Relaxed structures: GeTe

Hydrostatic pressure was applied to GeTe. The atoms and the lattice relaxed at each pressure.

GeTe (Pnma), relaxed in r2SCAN+rVV10 (VASP):
{"group": "Pnma", "cell": {"a": 12.009, "b": 4.185, "c": 4.279}, "sites": [["Ge", "4c", 0.1362, 0.25, 0.2956], ["Te", "4c", 0.1265, 0.75, 0.7445]]}

GeTe (started in Pnma), at 1 GPa, relaxed in r2SCAN+rVV10 (VASP) (doubtful: the cell's symmetry or starting geometry may have kept it from a lower structure):
{"group": "P4/nmm", "origin": 2, "cell": {"a": 4.177, "c": 5.906}, "sites": [["Ge", "2c", 0.25, 0.25, 0.2503], ["Te", "2c", 0.25, 0.25, 0.75]]}

GeTe (started in Pnma), at 1 GPa, relaxed in rev-vdW-DF2 (VASP):
{"group": "P4/nmm", "origin": 2, "cell": {"a": 4.206, "c": 5.947}, "sites": [["Ge", "2c", 0.25, 0.25, 0.7501], ["Te", "2c", 0.25, 0.25, 0.25]]}

GeTe (started in Pnma), at 2 GPa, relaxed in r2SCAN+rVV10 (VASP):
{"group": "Fm-3m", "cell": {"a": 5.874}, "sites": [["Ge", "4a", 0, 0, 0], ["Te", "4b", 0, 0, 0.5]]}

GeTe (started in Pnma), at 2 GPa, relaxed in rev-vdW-DF2 (VASP):
{"group": "I4/mmm", "cell": {"a": 4.182, "c": 5.913}, "sites": [["Ge", "2a", 0, 0, 0], ["Te", "2b", 0, 0, 0.5]]}

GeTe (started in Pnma), at 4 GPa, relaxed in r2SCAN+rVV10 (VASP):
{"group": "Fm-3m", "cell": {"a": 5.815}, "sites": [["Ge", "4a", 0, 0, 0], ["Te", "4b", 0, 0, 0.5]]}

GeTe (started in Pnma), at 4 GPa, relaxed in rev-vdW-DF2 (VASP):
{"group": "I4/mmm", "cell": {"a": 4.138, "c": 5.852}, "sites": [["Ge", "2a", 0, 0, 0], ["Te", "2b", 0, 0, 0.5]]}
